Y2SiSe (I41/amd)

The starting structure is a calculated one from the Alexandria database (agm003637549).

Structure relaxed by r2SCAN in our DFT code. Relaxed separately: PBEsol (our DFT code), the machine-learned potential MACE-MPA-0 and LDA (GPAW).

Computing times, on virtual CPUs of a shared AMD EPYC server
Method | k-points | One run
r2SCAN (our DFT code) | 9×9×9 | 78 s on 1 CPU
PBEsol (our DFT code) | 9×9×9 | 58 s on 1 CPU
LDA (GPAW) | 9×9×9 | not given
LAK (VASP) | 9×9×9 | not given
SCAN+rVV10 (VASP) | 9×9×9 | not given
HSE06 (our DFT code) | 7×7×7 | 83 s on 8 CPUs
MACE-MPA-0 | n/a | under 1 s on 1 CPU
One run is the wall time to compute the 8-atom cell from scratch, at fixed geometry with those k-points, plus any analysis of its bands, orbitals and charges, which differs between methods.

The density of states is a broadened average over interpolated bands, and can be 20% or more from the value at the Fermi level itself.

The crystal is tetragonal (I41/amd). Its primitive cell in extended XYZ format, in Å:
8
Lattice="-2.905 2.905 5.8553 2.905 -2.905 5.8553 2.905 2.905 -5.8553" pbc="T T T"
Si 2.905 0 2.928
Si 0 0 5.855
Se 0 0 0
Se 0 2.905 2.928
Y 0 0 8.721
Y 2.905 0 0.062
Y 2.905 0 5.793
Y 0 0 2.99

At 0 K, r2SCAN finds no imaginary vibration in a supercell of 64 atoms.

Property | Method and value
Formation energy (eV/atom) | r2SCAN gives −1.547, PBEsol gives −1.390, MACE-MPA-0 gives −1.347, LDA gives −1.425
Volume per atom (Å³) | r2SCAN gives 24.71, PBEsol gives 23.59, MACE-MPA-0 gives 24.83, LDA gives 22.88
Bulk modulus (GPa) | PBEsol gives 77, MACE-MPA-0 gives 67
Density of states at E_F (states/eV per atom) | r2SCAN gives 0.14, PBEsol gives 0.22, LDA gives 0.23
Shear modulus (GPa) | PBEsol gives 48, MACE-MPA-0 gives 44
Debye temperature from elasticity (K) | PBEsol gives 357, MACE-MPA-0 gives 344
Highest phonon at Γ (cm⁻¹) | PBEsol gives 290, MACE-MPA-0 gives 291

It has no band gap in r2SCAN, and the states at the Fermi level are mainly Y d and Si p. It has none in HSE06 either.